Relaxed structures from a DFT study of As on O's site in ZrO2 (P42/nmc)

They can include metastable forms and reference structures, such as a clean host or a free molecule. Learned potentials proposed many of the starting structures, and made any amorphous part.

A periodic cell (AsO39Zr20, charge +2, net moment 1 μB), relaxed in HSE06:
60
Lattice="3.6008 7.2017 -5.2272 3.6008 7.2017 5.2272 7.2017 -3.6008 -5.2272" pbc="T T T"
O 9.622 2.569 -7.899
O 8.051 4.524 -7.709
Zr 6.292 4.462 -6.579
Zr 9.828 4.488 -6.512
O 6.786 6.232 -5.777
O 6.038 2.671 -5.666
O 10.033 2.692 -5.375
O 9.945 6.289 -5.442
O 13.509 9.982 -5.3
O 8.165 4.401 -5.054
O 8.213 8.189 -5.092
O 8.062 1.176 -4.997
O 4.515 4.564 -5.037
O 11.737 8.136 -4.938
As 4.925 8.119 -4.79
Zr 4.531 2.639 -4.047
Zr 8.005 6.277 -4.01
Zr 11.603 10.03 -4.014
Zr 11.693 6.382 -3.905
Zr 7.941 9.874 -3.895
Zr 7.965 -0.424 -3.841
Zr 8.256 2.865 -3.779
Zr 4.209 5.981 -3.603
O 6.322 2.901 -3.062
O 6.209 5.98 -3.075
O 2.692 2.4 -2.972
O 9.848 9.794 -2.978
O 9.881 6.147 -2.859
O 6.17 9.877 -2.854
O 6.359 -0.957 -2.762
O 10.056 2.909 -2.738
O 4.808 0.947 -2.546
O 7.961 7.984 -2.478
O 4.3 4.335 -2.351
O 8.073 4.528 -2.41
O 8.106 11.721 -2.436
O 8.172 1.082 -2.327
O 11.632 7.839 -2.276
O 4.429 7.742 -2.208
Zr 3.077 0.886 -1.493
Zr 6.212 4.479 -1.442
Zr 9.772 8.1 -1.427
Zr 9.725 4.607 -1.278
Zr 6.401 0.884 -1.189
Zr 2.536 4.53 -1.195
Zr 6.21 8.15 -1.243
Zr 6.407 11.828 -1.227
O 6.499 2.734 -0.386
O 6.15 6.255 -0.402
O 6.327 9.988 -0.302
O 2.652 2.721 -0.236
O 9.947 6.422 -0.159
O 7.975 8.037 0.143
O 4.531 4.382 0.211
O 8.118 4.611 0.168
O 4.576 8.133 0.44
Zr 4.567 6.197 1.164
Zr 8.17 6.336 1.306
O 6.322 6.543 2.214
O 4.587 8.114 3.849

A periodic cell (AsO39Zr20, charge +1), relaxed in HSE06:
60
Lattice="3.6008 7.2017 -5.2272 3.6008 7.2017 5.2272 7.2017 -3.6008 -5.2272" pbc="T T T"
O 9.647 2.592 -7.95
O 8.037 4.501 -7.692
Zr 6.328 4.412 -6.537
Zr 9.831 4.494 -6.511
O 6.779 6.21 -5.79
O 6.23 2.62 -5.57
O 10.031 2.716 -5.424
O 9.936 6.247 -5.419
O 13.42 9.857 -5.382
O 4.516 4.48 -5.075
O 8.163 4.401 -5.02
O 8.238 8.108 -5.03
O 8.22 1.042 -4.889
O 11.592 8.116 -4.854
As 4.876 8.079 -4.805
Zr 4.525 2.627 -3.996
Zr 7.977 6.257 -3.989
Zr 8.014 9.912 -4.009
Zr 11.58 10.006 -3.994
Zr 11.652 6.367 -3.872
Zr 8.182 2.814 -3.809
Zr 7.919 -0.525 -3.743
Zr 4.159 5.953 -3.741
O 6.165 6.01 -3.082
O 2.684 2.403 -3.031
O 6.307 2.915 -3.012
O 9.844 9.784 -2.924
O 6.26 10.056 -2.923
O 10.015 2.868 -2.786
O 9.848 6.171 -2.822
O 6.261 -0.931 -2.719
O 4.788 0.984 -2.52
O 7.94 7.998 -2.466
O 4.316 4.365 -2.376
O 8.063 4.516 -2.383
O 8.182 11.77 -2.434
O 8.112 1.058 -2.257
O 4.443 7.936 -2.266
O 11.636 7.844 -2.22
Zr 3.05 0.916 -1.452
Zr 6.188 4.508 -1.442
Zr 9.741 8.065 -1.426
Zr 6.43 11.745 -1.356
Zr 6.212 8.154 -1.272
Zr 2.569 4.54 -1.204
Zr 9.726 4.548 -1.237
Zr 6.361 0.861 -1.134
O 3.045 2.768 -0.441
O 6.252 6.31 -0.41
O 6.378 2.746 -0.327
O 6.263 9.983 -0.346
O 9.915 6.417 -0.137
O 8.011 8.089 0.139
O 4.625 4.51 0.225
O 8.117 4.581 0.203
O 4.551 8.135 0.423
Zr 4.551 6.253 1.207
Zr 8.117 6.354 1.281
O 6.32 6.604 2.186
O 4.564 8.161 3.769

A periodic cell (AsO39Zr20, net moment 1 μB), relaxed in HSE06:
60
Lattice="3.6008 7.2017 -5.2272 3.6008 7.2017 5.2272 7.2017 -3.6008 -5.2272" pbc="T T T"
O 9.625 2.553 -7.952
O 8.036 4.475 -7.691
Zr 6.334 4.421 -6.52
Zr 9.792 4.481 -6.513
Zr 9.911 8.027 -6.33
O 6.795 6.237 -5.837
O 6.288 2.616 -5.54
O 10.023 2.746 -5.408
O 9.928 6.206 -5.392
O 13.429 9.858 -5.383
O 8.129 4.412 -5.002
O 4.545 4.492 -5.036
O 8.243 8.109 -4.994
O 8.278 1.019 -4.839
As 4.938 8.082 -4.783
O 11.559 8.081 -4.792
Zr 4.546 2.639 -3.992
Zr 7.962 6.293 -4.005
Zr 8.02 9.926 -4.01
Zr 11.576 9.987 -4.011
Zr 8.129 2.799 -3.811
Zr 11.616 6.289 -3.783
Zr 7.908 -0.547 -3.726
Zr 4.167 5.976 -3.715
O 6.195 6.015 -3.075
O 2.737 2.543 -3.043
O 6.294 2.931 -2.981
O 9.85 9.779 -2.903
O 6.246 10.084 -2.934
O 9.942 2.743 -2.785
O 9.753 6.273 -2.814
O 6.235 -0.935 -2.708
O 4.743 0.995 -2.491
O 7.911 8.063 -2.46
O 8.11 4.474 -2.354
O 8.182 11.774 -2.376
O 4.363 4.448 -2.312
O 8.059 1.015 -2.213
O 4.408 7.884 -2.194
O 11.63 7.787 -2.136
Zr 2.907 0.935 -1.561
Zr 6.234 4.522 -1.396
Zr 9.713 8.066 -1.433
Zr 9.828 4.538 -1.294
Zr 6.196 8.154 -1.262
Zr 6.408 11.733 -1.347
Zr 2.59 4.541 -1.19
O 3.117 2.768 -0.474
O 6.351 6.321 -0.418
O 6.323 9.976 -0.361
O 6.358 2.74 -0.308
O 9.938 6.387 -0.15
O 8.13 4.557 0.201
O 8.065 8.096 0.15
O 4.646 4.567 0.298
O 4.625 8.141 0.374
Zr 8.118 6.325 1.246
Zr 4.501 6.331 1.288
O 6.346 6.542 2.155
O 4.471 8.194 3.027

A periodic cell (AsO39Zr20, charge -1), relaxed in HSE06:
60
Lattice="3.6008 7.2017 -5.2272 3.6008 7.2017 5.2272 7.2017 -3.6008 -5.2272" pbc="T T T"
O 9.927 2.532 -8.131
O 8.277 4.537 -7.648
Zr 6.477 4.516 -6.648
Zr 10.012 4.416 -6.508
O 9.811 6.255 -5.655
O 9.942 2.615 -5.56
O 6.26 2.769 -5.506
O 6.346 6.193 -5.409
O 8.045 0.91 -5.009
O 8.149 4.445 -5.042
O 8.089 8.046 -4.998
O 11.565 8.026 -4.921
O 4.302 4.461 -4.821
Zr 8.099 6.252 -4.009
Zr 8.209 9.819 -3.992
Zr 11.766 9.878 -4.008
Zr 8.059 2.731 -3.936
Zr 11.746 6.256 -3.945
Zr 4.483 2.642 -3.827
Zr 8.381 -0.62 -3.72
Zr 4.671 6.042 -3.694
O 9.882 6.121 -3.075
O 6.384 -0.618 -3.037
O 9.903 2.802 -3.029
O 6.301 2.563 -2.927
O 9.949 10.005 -2.884
O 2.678 2.733 -2.808
O 6.406 6.309 -2.738
O 6.528 10.046 -2.738
O 7.947 4.404 -2.454
O 8.154 8.15 -2.432
O 4.476 0.967 -2.335
O 8.202 0.962 -2.309
O 11.62 8.032 -2.342
O 4.546 4.429 -2.199
O 4.609 8.215 -2.198
O 8.173 11.986 -2.154
Zr 9.837 4.482 -1.635
Zr 6.316 0.865 -1.376
Zr 2.677 0.851 -1.273
Zr 2.611 4.462 -1.342
Zr 6.405 8.122 -1.272
Zr 9.857 8.159 -1.288
Zr 6.394 11.712 -1.207
Zr 6.329 4.531 -1.135
O 9.392 6.344 -0.605
O 9.434 2.675 -0.492
O 6.252 2.641 -0.29
O 2.812 2.758 -0.172
O 6.261 6.381 -0.2
O 6.217 9.883 -0.197
As 0.536 0.92 0.346
O 7.867 4.498 0.32
O 4.408 8.081 0.292
O 8.057 8.18 0.265
O 4.664 4.498 0.426
Zr 8.223 6.3 1.24
Zr 4.607 6.308 1.365
O 6.435 6.31 2.396
O 4.58 8.065 2.771

A periodic cell (AsO39Zr20, charge +7), relaxed in DD-RSH-CAM:
60
Lattice="3.6008 7.2017 -5.2272 3.6008 7.2017 5.2272 7.2017 -3.6008 -5.2272" pbc="T T T"
O 9.942 3.185 -8.294
O 9.94 5.807 -8.27
O 7.903 4.508 -7.509
Zr 6.147 4.532 -6.498
Zr 9.693 4.52 -6.333
O 6.838 -1.356 -5.487
O 9.87 2.654 -5.53
O 10.058 6.4 -5.502
O 6.274 2.753 -5.347
O 6.266 6.311 -5.295
O 8.014 0.971 -5.071
O 4.383 4.421 -5.081
O 8.112 8.174 -5.031
O 11.91 8.251 -5.048
O 8.213 4.585 -4.901
As 6.544 -2.693 -4.294
Zr 11.773 6.236 -4.061
Zr 8.261 -0.603 -3.854
Zr 4.489 2.635 -3.929
Zr 7.953 2.763 -3.911
Zr 4.686 6.043 -3.895
Zr 8.032 6.439 -3.844
O 4.663 8.119 -3.845
Zr 8.04 9.918 -3.837
Zr 11.509 9.83 -3.748
O 9.829 2.68 -2.886
O 9.906 6.387 -2.875
O 2.788 2.604 -2.708
O 6.198 2.724 -2.699
O 9.803 9.805 -2.679
O 6.258 6.353 -2.612
O 6.298 9.941 -2.637
O 8.075 11.713 -2.461
O 4.612 0.693 -2.357
O 8.016 0.882 -2.413
O 7.973 4.522 -2.392
O 4.406 4.574 -2.44
O 8.094 8.077 -2.382
O 11.784 8.204 -2.424
Zr 9.909 4.532 -1.849
Zr 2.848 0.891 -1.363
Zr 6.158 4.501 -1.34
Zr 9.955 8.176 -1.336
Zr 6.309 11.596 -1.323
Zr 2.669 4.359 -1.206
Zr 6.37 1.068 -1.137
Zr 6.505 7.972 -1.103
O 10.504 3.221 -0.284
O 2.585 2.641 -0.087
O 4.506 8.02 -0.127
O 6.329 9.799 -0.098
O 6.397 2.812 -0.038
O 6.365 6.157 -0.007
O 4.414 4.427 0.162
O 8.191 7.962 0.219
O 8.446 4.483 0.452
Zr 4.407 6.276 1.196
Zr 7.854 6.276 1.533
O 4.5 8.148 2.473
O 6.162 6.376 2.563

A periodic cell (AsO39Zr20, charge +6, net moment 1 μB), relaxed in DD-RSH-CAM:
60
Lattice="3.6008 7.2017 -5.2272 3.6008 7.2017 5.2272 7.2017 -3.6008 -5.2272" pbc="T T T"
O 9.874 3.171 -8.404
O 7.91 4.486 -7.555
Zr 9.88 4.513 -6.476
Zr 6.222 4.576 -6.47
O 9.863 2.652 -5.628
O 10.094 6.396 -5.636
O 6.295 2.741 -5.387
O 6.192 6.428 -5.329
O 8.045 0.921 -4.988
O 4.405 4.45 -4.979
O 8.174 4.6 -4.992
O 8.181 8.177 -5.038
O 11.935 8.254 -5.004
As 6.462 -2.666 -4.406
Zr 4.512 2.589 -3.989
Zr 7.981 2.782 -3.978
Zr 11.812 6.266 -4.038
Zr 8.056 6.415 -3.949
Zr 8.242 -0.697 -3.76
Zr 4.647 6.119 -3.813
Zr 8.077 9.873 -3.828
Zr 11.473 9.821 -3.726
O 6.246 -1.329 -3.145
O 9.856 2.697 -2.966
O 9.909 6.344 -3.005
O 6.358 6.218 -2.751
O 2.822 2.691 -2.749
O 6.186 2.72 -2.748
O 9.77 9.777 -2.677
O 6.368 10.022 -2.694
O 4.648 8.114 -2.474
O 4.581 0.715 -2.395
O 8.042 0.845 -2.377
O 7.996 4.431 -2.444
O 8.05 8.03 -2.378
O 11.74 8.188 -2.375
O 8.114 11.754 -2.375
O 4.385 4.705 -2.334
Zr 9.921 4.543 -1.921
Zr 2.782 0.898 -1.443
Zr 6.189 4.492 -1.392
Zr 6.271 8.001 -1.304
Zr 9.881 8.13 -1.296
Zr 6.351 11.611 -1.292
Zr 6.349 1.069 -1.175
Zr 2.612 4.319 -1.159
O 10.54 3.23 -0.373
O 10.346 5.93 -0.385
O 6.319 9.791 -0.175
O 2.459 2.494 -0.078
O 6.402 2.819 -0.062
O 6.308 6.175 -0.119
O 4.452 8.032 0.14
O 4.339 4.371 0.227
O 8.263 7.967 0.229
O 8.392 4.479 0.365
Zr 4.431 6.217 1.207
Zr 7.836 6.318 1.431
O 6.173 6.358 2.484
O 4.599 8.209 2.637

A periodic cell (AsO39Zr20, charge +5), relaxed in DD-RSH-CAM:
60
Lattice="3.6008 7.2017 -5.2272 3.6008 7.2017 5.2272 7.2017 -3.6008 -5.2272" pbc="T T T"
O 9.904 3.151 -8.369
O 7.96 4.503 -7.578
Zr 6.264 4.514 -6.503
Zr 9.921 4.521 -6.466
O 9.908 2.674 -5.655
O 13.935 10.019 -5.711
O 10.057 6.378 -5.634
O 6.329 2.677 -5.41
O 6.166 6.423 -5.381
O 4.515 4.382 -4.989
O 8.109 4.595 -5.002
O 8.196 8.183 -5.026
O 11.832 8.196 -4.961
O 8.152 0.953 -4.942
As 6.568 -2.649 -4.281
Zr 4.508 2.575 -3.973
Zr 7.978 2.808 -3.976
Zr 11.796 6.252 -3.979
Zr 4.621 6.068 -3.918
Zr 8.06 6.4 -3.938
Zr 11.508 9.824 -3.757
Zr 8.102 9.887 -3.825
Zr 8.299 -0.663 -3.742
O 6.279 -1.292 -3.138
O 9.845 2.765 -3.041
O 9.9 6.269 -3.042
O 2.814 2.66 -2.753
O 6.196 2.73 -2.759
O 6.307 6.248 -2.807
O 9.802 9.828 -2.717
O 6.406 10.006 -2.713
O 4.613 0.71 -2.403
O 7.989 4.466 -2.421
O 4.364 4.686 -2.385
O 8.076 8.016 -2.373
O 4.605 8.2 -2.35
O 11.745 8.182 -2.365
O 8.122 11.778 -2.39
O 8.073 0.863 -2.341
Zr 9.877 4.504 -1.772
Zr 2.8 0.884 -1.438
Zr 6.153 4.517 -1.425
Zr 9.892 8.046 -1.28
Zr 6.285 8.053 -1.281
Zr 6.366 1.062 -1.157
Zr 2.615 4.335 -1.156
Zr 6.357 11.714 -1.238
O 10.172 6.18 -0.462
O 6.345 6.164 -0.157
O 6.305 9.847 -0.167
O 2.451 2.498 -0.093
O 6.451 2.854 -0.096
O 4.356 4.374 0.207
O 4.496 8.039 0.239
O 8.167 8.011 0.222
O 8.529 4.474 0.355
Zr 4.438 6.207 1.239
Zr 7.879 6.334 1.386
O 6.209 6.373 2.429
O 4.568 8.2 2.811

A periodic cell (AsO39Zr20, charge +4, net moment 1 μB), relaxed in DD-RSH-CAM:
60
Lattice="3.6008 7.2017 -5.2272 3.6008 7.2017 5.2272 7.2017 -3.6008 -5.2272" pbc="T T T"
O 9.907 3.172 -8.457
O 7.986 4.506 -7.525
Zr 6.252 4.487 -6.505
Zr 9.911 4.525 -6.51
O 10.04 2.697 -5.704
O 13.87 9.884 -5.709
O 9.913 6.357 -5.648
O 6.342 2.634 -5.409
O 6.165 6.392 -5.405
O 4.573 4.348 -4.97
O 8.074 4.561 -4.968
O 8.149 8.169 -5.034
O 8.298 1.018 -4.898
O 11.75 8.146 -4.949
As 6.602 -2.679 -4.387
Zr 4.524 2.546 -3.974
Zr 8.104 6.379 -3.951
Zr 7.967 2.823 -3.917
Zr 4.652 6.046 -3.918
Zr 11.824 6.255 -3.906
Zr 8.283 -0.659 -3.809
Zr 11.502 9.84 -3.813
Zr 8.084 9.883 -3.83
O 6.283 -1.336 -3.231
O 9.843 2.805 -3.049
O 9.919 6.296 -3.03
O 2.831 2.662 -2.755
O 6.205 2.734 -2.756
O 6.33 6.277 -2.82
O 9.814 9.879 -2.75
O 6.379 9.956 -2.737
O 4.621 0.712 -2.42
O 7.999 4.49 -2.384
O 4.401 4.689 -2.362
O 8.091 8.046 -2.391
O 11.78 8.226 -2.358
O 8.094 11.749 -2.381
O 8.052 0.83 -2.332
O 4.574 8.204 -2.269
Zr 9.896 4.508 -1.678
Zr 2.82 0.867 -1.408
Zr 6.195 4.528 -1.379
Zr 6.285 8.069 -1.286
Zr 9.889 8.074 -1.323
Zr 6.346 1.033 -1.16
Zr 2.652 4.359 -1.157
Zr 6.336 11.661 -1.246
O 10.256 6.332 -0.465
O 6.288 6.213 -0.179
O 6.316 9.861 -0.153
O 2.491 2.519 -0.114
O 6.394 2.808 -0.119
O 4.377 4.381 0.228
O 8.133 8 0.208
O 4.499 8.094 0.32
O 8.319 4.497 0.358
Zr 4.415 6.228 1.227
Zr 7.858 6.309 1.363
O 6.199 6.353 2.421
O 4.583 8.217 2.912

A periodic cell (AsO39Zr20, charge +3), relaxed in DD-RSH-CAM:
60
Lattice="3.6008 7.2017 -5.2272 3.6008 7.2017 5.2272 7.2017 -3.6008 -5.2272" pbc="T T T"
O 9.656 2.668 -7.935
O 8.047 4.574 -7.619
Zr 6.288 4.474 -6.543
Zr 9.879 4.512 -6.53
O 6.377 6.542 -5.62
O 6.269 2.662 -5.542
O 9.916 2.756 -5.414
O 9.92 6.276 -5.432
O 13.574 9.954 -5.394
O 8.329 8.14 -5.052
O 4.494 4.397 -5.025
O 8.026 4.555 -5.028
O 11.716 8.141 -4.951
O 8.105 1.001 -4.927
As 5.748 7.614 -4.237
Zr 4.594 2.559 -4.04
Zr 8.236 6.33 -3.966
Zr 8.043 9.825 -3.956
Zr 8.075 2.829 -3.922
Zr 11.701 6.339 -3.932
Zr 11.547 9.954 -3.945
Zr 8.079 -0.642 -3.781
Zr 4.06 5.855 -3.767
O 6.109 6.23 -3.135
O 2.739 2.61 -3.033
O 6.301 2.822 -2.917
O 9.817 9.952 -2.871
O 6.346 10.161 -2.871
O 6.303 -0.903 -2.8
O 9.815 2.771 -2.826
O 9.895 6.264 -2.843
O 4.654 0.966 -2.506
O 8.077 0.91 -2.351
O 8.023 4.621 -2.404
O 8.053 8.016 -2.391
O 4.358 4.448 -2.271
O 11.651 7.974 -2.308
O 4.502 8.158 -2.298
O 8.148 11.966 -2.3
Zr 2.799 1.009 -1.729
Zr 9.784 4.477 -1.375
Zr 6.317 0.889 -1.259
Zr 6.219 4.45 -1.328
Zr 9.865 7.998 -1.326
Zr 6.342 11.715 -1.34
Zr 2.569 4.525 -1.157
Zr 6.257 8.098 -1.204
O 6.174 6.253 -0.394
O 2.536 2.614 -0.33
O 6.357 2.738 -0.282
O 6.303 9.901 -0.315
O 10.11 6.191 -0.186
O 8.097 4.513 0.204
O 8.138 7.985 0.169
O 4.396 4.438 0.312
O 4.534 8.121 0.33
Zr 8.168 6.23 1.31
Zr 4.455 6.283 1.309
O 6.354 6.48 2.196
O 4.459 8.092 3.005

A periodic cell (AsO39Zr20, charge +2, net moment 1 μB), relaxed in DD-RSH-CAM:
60
Lattice="3.6008 7.2017 -5.2272 3.6008 7.2017 5.2272 7.2017 -3.6008 -5.2272" pbc="T T T"
O 9.63 2.557 -7.914
O 8.052 4.509 -7.7
Zr 6.302 4.463 -6.583
Zr 9.829 4.482 -6.51
O 6.789 6.228 -5.777
O 6.038 2.67 -5.681
O 10.046 2.694 -5.391
O 9.948 6.276 -5.441
O 13.493 9.971 -5.318
O 8.218 8.18 -5.09
O 8.093 1.169 -4.971
O 8.174 4.401 -5.041
O 4.491 4.551 -5.025
O 11.717 8.127 -4.919
Zr 4.53 2.634 -4.053
Zr 7.998 6.273 -4.015
Zr 11.603 10.029 -4.022
Zr 11.687 6.377 -3.895
Zr 7.939 9.873 -3.903
Zr 7.964 -0.416 -3.82
Zr 8.249 2.866 -3.773
Zr 4.216 5.98 -3.607
O 6.313 2.921 -3.08
O 6.209 5.973 -3.074
O 2.696 2.402 -2.975
O 9.845 9.786 -2.996
O 9.871 6.147 -2.858
O 6.179 9.906 -2.862
O 6.351 -0.943 -2.763
O 10.05 2.911 -2.749
O 4.808 0.958 -2.536
O 7.95 7.985 -2.476
O 8.07 4.519 -2.398
O 8.117 11.734 -2.421
O 8.16 1.085 -2.311
O 4.301 4.353 -2.338
O 11.627 7.831 -2.258
O 4.427 7.757 -2.204
Zr 3.082 0.884 -1.504
Zr 6.207 4.478 -1.446
Zr 9.759 8.099 -1.437
Zr 9.716 4.607 -1.279
Zr 6.401 0.875 -1.171
Zr 2.532 4.527 -1.195
Zr 6.204 8.146 -1.236
Zr 6.412 11.819 -1.232
O 6.519 2.735 -0.404
O 6.143 6.256 -0.407
O 2.688 2.71 -0.254
O 6.316 9.985 -0.308
O 9.934 6.436 -0.165
O 7.969 8.04 0.148
O 4.542 4.384 0.228
O 8.136 4.619 0.182
As 1.313 0.923 0.408
O 4.582 8.132 0.45
Zr 4.57 6.201 1.164
Zr 8.18 6.342 1.304
O 6.332 6.543 2.21
O 4.585 8.123 3.846

A periodic cell (AsO39Zr20, charge +1), relaxed in DD-RSH-CAM:
60
Lattice="3.6008 7.2017 -5.2272 3.6008 7.2017 5.2272 7.2017 -3.6008 -5.2272" pbc="T T T"
O 9.649 2.57 -7.968
O 8.044 4.486 -7.683
Zr 6.336 4.415 -6.546
Zr 9.83 4.49 -6.51
O 6.78 6.207 -5.785
O 6.209 2.621 -5.597
O 10.052 2.718 -5.441
O 9.943 6.237 -5.423
O 13.407 9.847 -5.395
O 4.502 4.469 -5.069
O 8.167 4.396 -5.01
O 8.24 8.102 -5.034
O 8.238 1.058 -4.878
As 4.86 8.084 -4.814
O 11.565 8.111 -4.837
Zr 4.522 2.622 -3.996
Zr 7.966 6.253 -3.994
Zr 8.01 9.91 -4.023
Zr 11.582 10.005 -4.002
Zr 11.644 6.367 -3.864
Zr 8.187 2.823 -3.795
Zr 7.925 -0.493 -3.733
Zr 4.164 5.937 -3.745
O 6.166 5.993 -3.084
O 2.683 2.41 -3.027
O 6.303 2.925 -3.034
O 9.841 9.781 -2.946
O 6.269 10.091 -2.936
O 10.019 2.871 -2.796
O 9.839 6.162 -2.828
O 6.261 -0.919 -2.727
O 4.787 0.995 -2.508
O 7.926 7.994 -2.464
O 4.315 4.377 -2.364
O 8.059 4.499 -2.37
O 8.193 11.788 -2.421
O 8.111 1.059 -2.244
O 11.625 7.832 -2.206
O 4.442 7.947 -2.24
Zr 3.054 0.916 -1.46
Zr 6.181 4.505 -1.45
Zr 9.728 8.068 -1.435
Zr 6.439 11.743 -1.359
Zr 6.208 8.146 -1.255
Zr 2.563 4.538 -1.212
Zr 9.719 4.551 -1.237
Zr 6.364 0.855 -1.126
O 3.062 2.768 -0.453
O 6.247 6.305 -0.414
O 6.252 9.982 -0.356
O 6.393 2.747 -0.344
O 9.903 6.433 -0.147
O 8.004 8.091 0.149
O 4.636 4.505 0.238
O 8.137 4.588 0.214
O 4.565 8.134 0.45
Zr 4.56 6.25 1.206
Zr 8.13 6.361 1.281
O 6.332 6.599 2.188
O 4.564 8.159 3.79

A periodic cell (AsO39Zr20, net moment 1 μB), relaxed in DD-RSH-CAM:
60
Lattice="3.6008 7.2017 -5.2272 3.6008 7.2017 5.2272 7.2017 -3.6008 -5.2272" pbc="T T T"
O 9.628 2.543 -7.966
O 8.039 4.463 -7.679
Zr 6.338 4.42 -6.525
Zr 9.796 4.482 -6.509
Zr 9.912 8.029 -6.326
O 6.793 6.235 -5.837
O 6.279 2.618 -5.556
O 10.029 2.749 -5.417
O 9.928 6.204 -5.402
O 13.432 9.856 -5.395
O 8.131 4.412 -4.989
O 4.54 4.482 -5.024
O 8.252 8.109 -4.985
O 8.28 1.029 -4.839
As 4.937 8.092 -4.766
O 11.553 8.077 -4.784
Zr 4.544 2.632 -3.994
Zr 7.959 6.295 -4.01
Zr 8.02 9.932 -4.019
Zr 11.577 9.979 -4.011
Zr 8.13 2.803 -3.805
Zr 11.608 6.287 -3.782
Zr 7.907 -0.521 -3.717
Zr 4.169 5.955 -3.712
O 6.198 6.004 -3.08
O 2.731 2.539 -3.049
O 6.292 2.932 -2.993
O 6.253 10.113 -2.952
O 9.847 9.774 -2.92
O 9.943 2.74 -2.796
O 9.746 6.272 -2.822
O 6.229 -0.935 -2.722
O 4.737 1.001 -2.475
O 7.901 8.065 -2.454
O 8.189 11.792 -2.358
O 4.363 4.457 -2.299
O 8.108 4.459 -2.342
O 8.058 1.007 -2.205
O 4.41 7.89 -2.173
O 11.627 7.784 -2.133
Zr 2.899 0.939 -1.573
Zr 6.23 4.521 -1.4
Zr 9.704 8.065 -1.436
Zr 9.82 4.533 -1.297
Zr 6.194 8.147 -1.252
Zr 6.412 11.732 -1.347
Zr 2.589 4.548 -1.193
O 3.127 2.776 -0.487
O 6.358 6.317 -0.422
O 6.329 9.97 -0.374
O 6.37 2.741 -0.321
O 9.931 6.386 -0.162
O 8.141 4.555 0.213
O 8.068 8.095 0.162
O 4.653 4.568 0.312
O 4.63 8.137 0.39
Zr 8.123 6.325 1.242
Zr 4.5 6.328 1.29
O 6.349 6.546 2.153
O 4.463 8.197 3.027

A periodic cell (AsO39Zr20, charge -1), relaxed in DD-RSH-CAM:
60
Lattice="3.6008 7.2017 -5.2272 3.6008 7.2017 5.2272 7.2017 -3.6008 -5.2272" pbc="T T T"
O 9.918 2.496 -8.136
O 8.295 4.536 -7.65
Zr 6.489 4.519 -6.66
Zr 10.016 4.415 -6.488
O 9.813 6.256 -5.659
O 9.942 2.61 -5.565
O 6.271 2.773 -5.524
O 6.369 6.19 -5.433
O 8.055 0.921 -4.997
O 8.154 4.443 -5.037
O 8.091 8.042 -4.988
O 11.555 8.028 -4.903
O 4.298 4.441 -4.816
Zr 8.089 6.249 -4.016
Zr 8.21 9.82 -3.998
Zr 11.769 9.878 -4.021
Zr 8.064 2.739 -3.932
Zr 11.736 6.255 -3.943
Zr 4.48 2.63 -3.815
Zr 8.377 -0.599 -3.717
Zr 4.655 6.007 -3.69
O 9.872 6.096 -3.082
O 6.377 -0.581 -3.048
O 9.907 2.816 -3.031
O 6.303 2.55 -2.946
O 9.954 10.01 -2.902
O 2.672 2.737 -2.82
O 6.397 6.308 -2.758
O 6.531 10.068 -2.754
O 7.941 4.393 -2.441
O 8.149 8.164 -2.421
O 4.475 0.993 -2.319
O 8.209 0.953 -2.292
O 11.602 8.006 -2.324
O 4.545 4.432 -2.188
O 4.601 8.233 -2.173
O 8.181 12.004 -2.139
Zr 9.833 4.48 -1.644
Zr 6.318 0.864 -1.381
Zr 2.687 0.852 -1.278
Zr 2.599 4.459 -1.348
Zr 6.398 8.122 -1.272
Zr 9.848 8.167 -1.288
Zr 6.401 11.703 -1.205
Zr 6.326 4.533 -1.129
O 9.394 6.353 -0.604
O 9.438 2.663 -0.491
O 6.244 2.643 -0.303
O 2.822 2.762 -0.186
O 6.258 6.385 -0.211
O 6.198 9.876 -0.208
O 7.866 4.498 0.316
O 4.397 8.076 0.309
O 8.048 8.182 0.275
As 0.535 0.92 0.356
O 4.685 4.501 0.443
Zr 8.233 6.295 1.225
Zr 4.616 6.309 1.375
O 6.45 6.315 2.382
O 4.588 8.064 2.782

A periodic cell (AsO39Zr20, charge +7), relaxed in r2SCAN:
60
Lattice="3.6008 7.2017 -5.2272 3.6008 7.2017 5.2272 7.2017 -3.6008 -5.2272" pbc="T T T"
O 9.954 3.165 -8.273
O 9.949 5.826 -8.256
O 7.914 4.501 -7.548
Zr 6.157 4.523 -6.499
Zr 9.709 4.522 -6.343
O 6.869 -1.337 -5.502
O 9.863 2.655 -5.512
O 10.053 6.404 -5.485
O 6.271 2.742 -5.322
O 6.273 6.306 -5.282
O 8.016 0.969 -5.083
O 4.39 4.413 -5.097
O 8.107 8.174 -5.056
O 11.912 8.273 -5.061
O 8.199 4.582 -4.932
As 6.56 -2.696 -4.304
Zr 11.767 6.256 -4.057
Zr 4.489 2.62 -3.918
Zr 7.951 2.761 -3.913
Zr 4.689 6.027 -3.886
Zr 8.025 6.435 -3.858
Zr 8.264 -0.594 -3.831
O 4.698 8.116 -3.833
Zr 8.037 9.914 -3.831
Zr 11.505 9.837 -3.732
O 9.826 2.666 -2.865
O 9.903 6.398 -2.863
O 2.778 2.601 -2.68
O 6.199 2.724 -2.67
O 6.248 6.355 -2.591
O 9.801 9.806 -2.643
O 6.293 9.937 -2.596
O 4.402 4.548 -2.455
O 8.081 11.722 -2.488
O 4.614 0.703 -2.386
O 8.013 0.906 -2.42
O 7.963 4.534 -2.421
O 8.084 8.085 -2.413
O 11.783 8.179 -2.446
Zr 9.894 4.532 -1.852
Zr 2.837 0.89 -1.352
Zr 6.154 4.504 -1.325
Zr 9.946 8.14 -1.323
Zr 6.313 11.64 -1.309
Zr 2.664 4.351 -1.209
Zr 6.362 1.078 -1.137
Zr 6.481 7.995 -1.123
O 10.532 3.191 -0.301
O 4.498 8.029 -0.156
O 2.588 2.636 -0.06
O 6.329 9.811 -0.07
O 6.384 2.82 -0.004
O 6.355 6.167 0.009
O 4.415 4.425 0.143
O 8.207 7.947 0.19
O 8.448 4.48 0.391
Zr 4.406 6.27 1.197
Zr 7.853 6.276 1.525
O 4.497 8.145 2.459
O 6.162 6.369 2.584
